Relaxed structures: Cd2GeAs4

In Cd2GeAs4, one Ge atom in 4 was replaced by Mn or Cu. All runs used one cell of 28 atoms, in which the atoms and the lattice relaxed.

Mn substituting for Ge in Cd2GeAs4 (Pnma), 1 in 4, spin-polarized, relaxed in r2SCAN:
28
Lattice="7.3007 0 -0.0043 0 7.5125 0 -0.0085 0 12.5988" pbc="T T T"
As 6.624 5.634 0.458
Ge 4.254 5.634 1.016
As 4.68 1.878 1.112
Cd 0.659 0.232 1.539
Cd 0.659 3.524 1.539
As 3.365 0.11 2.168
As 3.365 3.647 2.168
As 7.023 0.072 4.048
As 7.023 3.684 4.048
Cd 4.381 0.099 4.665
Cd 4.381 3.657 4.665
Ge 0.629 5.634 5.249
As 0.819 1.878 5.287
As 2.975 5.634 5.885
As 4.346 1.878 6.723
As 6.487 5.634 7.242
Ge 6.702 1.878 7.307
Cd 2.957 3.876 7.992
Cd 2.957 7.393 7.992
As 0.294 3.842 8.492
As 0.294 7.427 8.492
As 3.886 3.781 10.479
As 3.886 7.488 10.479
Cd 6.493 3.909 10.936
Cd 6.493 7.36 10.936
As 2.817 5.634 11.597
Mn 3.034 1.878 11.826
As 0.604 1.878 11.986

Mn substituting for Ge in Cd2GeAs4 (Pnma), 1 in 4, spin-polarized, relaxed in PBEsol:
28
Lattice="7.1501 0 0.0459 0 7.4674 0 0.078 0 12.4078" pbc="T T T"
As 6.55 5.601 0.513
As 4.784 1.867 1.066
Ge 4.176 5.601 1.076
Cd 0.706 0.299 1.42
Cd 0.706 3.435 1.42
As 3.351 0.188 2.15
As 3.351 3.546 2.15
As 6.927 0.103 3.972
As 6.927 3.631 3.972
Cd 4.327 0.164 4.642
Cd 4.327 3.57 4.642
Ge 0.668 5.601 5.107
As 0.919 1.867 5.188
As 3.01 5.601 5.789
As 4.256 1.867 6.729
As 6.325 5.601 7.113
Ge 6.625 1.867 7.242
Cd 2.967 3.914 7.946
Cd 2.967 7.287 7.946
As 0.323 3.859 8.353
As 0.323 7.342 8.353
As 3.768 0.048 10.462
As 3.768 3.686 10.462
Cd 6.359 3.957 10.794
Cd 6.359 7.245 10.794
As 2.744 5.601 11.545
As 0.67 1.867 11.602
Mn 3.009 1.867 11.906

Mn substituting for Ge in Cd2GeAs4 (Pnma), 1 in 4, spin-polarized, relaxed in r2SCAN+rVV10:
28
Lattice="7.2285 0 0.0084 0 7.4706 0 0.0134 0 12.5319" pbc="T T T"
As 6.564 5.603 0.49
Ge 4.199 5.603 1.035
As 4.703 1.868 1.123
Cd 0.656 0.26 1.506
Cd 0.656 3.475 1.506
As 3.337 0.13 2.166
As 3.337 3.605 2.166
As 6.964 0.084 4.022
As 6.964 3.651 4.022
Cd 4.341 0.119 4.652
Cd 4.341 3.616 4.652
Ge 0.625 5.603 5.2
As 0.852 1.868 5.256
As 2.961 5.603 5.841
As 4.31 1.868 6.719
As 6.404 5.603 7.199
Ge 6.66 1.868 7.287
Cd 2.952 3.877 7.96
Cd 2.952 7.329 7.96
As 0.303 3.836 8.445
As 0.303 7.37 8.445
As 3.846 3.756 10.445
As 3.846 7.45 10.445
Cd 6.441 3.921 10.886
Cd 6.441 7.285 10.886
As 2.772 5.603 11.562
Mn 3.036 1.868 11.828
As 0.619 1.868 11.859

Mn substituting for Ge in Cd2GeAs4 (Pnma), 1 in 4, spin-polarized, relaxed in HSE06:
28
Lattice="7.3494 0 -0.0144 0 7.5017 0 -0.0261 0 12.6243" pbc="T T T"
As 6.658 5.626 0.454
Ge 4.284 5.626 0.998
As 4.713 1.875 1.135
Cd 0.662 0.221 1.566
Cd 0.662 3.529 1.566
As 3.386 0.108 2.162
As 3.386 3.643 2.162
As 7.055 0.072 4.058
As 7.055 3.679 4.058
Cd 4.403 0.091 4.665
Cd 4.403 3.66 4.665
As 0.797 1.875 5.306
Ge 0.62 5.626 5.269
As 2.971 5.626 5.892
As 4.369 1.875 6.721
As 6.533 5.626 7.249
Ge 6.728 1.875 7.307
Cd 2.957 3.868 7.997
Cd 2.957 7.385 7.997
As 0.288 3.834 8.502
As 0.288 7.419 8.502
As 3.935 3.818 10.462
As 3.935 7.435 10.462
Cd 6.535 3.904 10.946
Cd 6.535 7.348 10.946
As 2.832 5.626 11.614
Mn 3.024 1.875 11.829
As 0.555 1.875 12.049

Cu substituting for Ge in Cd2GeAs4 (Pnma), 1 in 4, relaxed in r2SCAN:
28
Lattice="7.284 0 -0.0231 0 7.4658 0 -0.0406 0 12.6384" pbc="T T T"
As 6.599 5.599 0.448
As 4.418 1.866 0.912
Ge 4.223 5.599 0.99
Cd 0.61 0.235 1.604
Cd 0.61 3.498 1.604
As 3.322 0.102 2.158
As 3.322 3.631 2.158
As 6.992 0.075 4.083
As 6.992 3.658 4.083
Cd 4.347 0.122 4.644
Cd 4.347 3.611 4.644
As 0.824 1.866 5.331
Ge 0.608 5.599 5.302
As 2.966 5.599 5.885
As 4.34 1.866 6.74
Ge 6.697 1.866 7.336
As 6.466 5.599 7.292
Cd 2.971 3.873 8.023
Cd 2.971 7.326 8.023
As 0.302 3.817 8.553
As 0.302 7.382 8.553
As 3.901 3.751 10.503
As 3.901 7.448 10.503
Cd 6.5 3.828 10.997
Cd 6.5 7.371 10.997
Cu 2.933 1.866 11.544
As 2.789 5.599 11.584
As 0.656 1.866 12.119

Cu substituting for Ge in Cd2GeAs4 (Pnma), 1 in 4, relaxed in PBEsol:
28
Lattice="7.1016 0 0.0436 0 7.454 0 0.0757 0 12.5407" pbc="T T T"
As 6.524 5.591 0.533
As 4.47 1.864 0.862
Ge 4.144 5.591 1.082
Cd 0.636 0.299 1.557
Cd 0.636 3.428 1.557
As 3.298 0.169 2.173
As 3.298 3.558 2.173
As 6.86 0.111 4.095
As 6.86 3.616 4.095
Cd 4.241 0.22 4.659
Cd 4.241 3.507 4.659
Ge 0.632 5.591 5.222
As 0.934 1.864 5.285
As 3.001 5.591 5.795
As 4.234 1.864 6.821
As 6.286 5.591 7.267
Ge 6.608 1.864 7.353
Cd 3.008 3.969 8
Cd 3.008 7.212 8
As 0.363 3.85 8.475
As 0.363 7.331 8.475
As 3.826 3.782 10.502
As 3.826 7.399 10.502
Cd 6.41 3.916 10.954
Cd 6.41 7.265 10.954
Cu 2.97 1.864 11.565
As 2.728 5.591 11.649
As 0.668 1.864 11.916

Cu substituting for Ge in Cd2GeAs4 (Pnma), 1 in 4, relaxed in r2SCAN+rVV10:
28
Lattice="7.205 0 -0.0123 0 7.433 0 -0.0216 0 12.5835" pbc="T T T"
As 6.538 5.575 0.488
As 4.42 1.858 0.907
Ge 4.165 5.575 1.013
Cd 0.597 0.269 1.584
Cd 0.597 3.448 1.584
As 3.285 0.121 2.157
As 3.285 3.596 2.157
As 6.92 0.09 4.069
As 6.92 3.627 4.069
Cd 4.289 0.153 4.632
Cd 4.289 3.564 4.632
As 0.853 1.858 5.31
Ge 0.597 5.575 5.262
As 2.949 5.575 5.835
As 4.294 1.858 6.748
Ge 6.648 1.858 7.327
As 6.377 5.575 7.261
Cd 2.968 3.888 7.99
Cd 2.968 7.261 7.99
As 0.315 3.816 8.517
As 0.315 7.333 8.517
As 3.867 3.753 10.469
As 3.867 7.396 10.469
Cd 6.454 3.853 10.96
Cd 6.454 7.297 10.96
Cu 2.942 1.858 11.507
As 2.738 5.575 11.564
As 0.658 1.858 12.017

Cu substituting for Ge in Cd2GeAs4 (Pnma), 1 in 4, relaxed in HSE06:
28
Lattice="7.3401 0 -0.038 0 7.4313 0 -0.0667 0 12.6654" pbc="T T T"
As 6.611 5.573 0.431
As 4.395 1.858 0.885
Ge 4.237 5.573 0.962
Cd 0.604 0.2 1.641
Cd 0.604 3.515 1.641
As 3.337 0.099 2.148
As 3.337 3.617 2.148
As 7.026 0.072 4.096
As 7.026 3.644 4.096
Cd 4.374 0.117 4.643
Cd 4.374 3.598 4.643
Ge 0.597 5.573 5.336
As 0.804 1.858 5.351
As 2.963 5.573 5.882
As 4.381 1.858 6.742
Ge 6.743 1.858 7.338
As 6.525 5.573 7.313
Cd 2.982 3.851 8.021
Cd 2.982 7.296 8.021
As 0.309 3.796 8.578
As 0.309 7.351 8.578
As 3.951 3.754 10.491
As 3.951 7.393 10.491
Cd 6.544 3.787 11.014
Cd 6.544 7.36 11.014
Cu 2.881 1.858 11.482
As 2.794 5.573 11.585
As 0.642 1.858 12.213
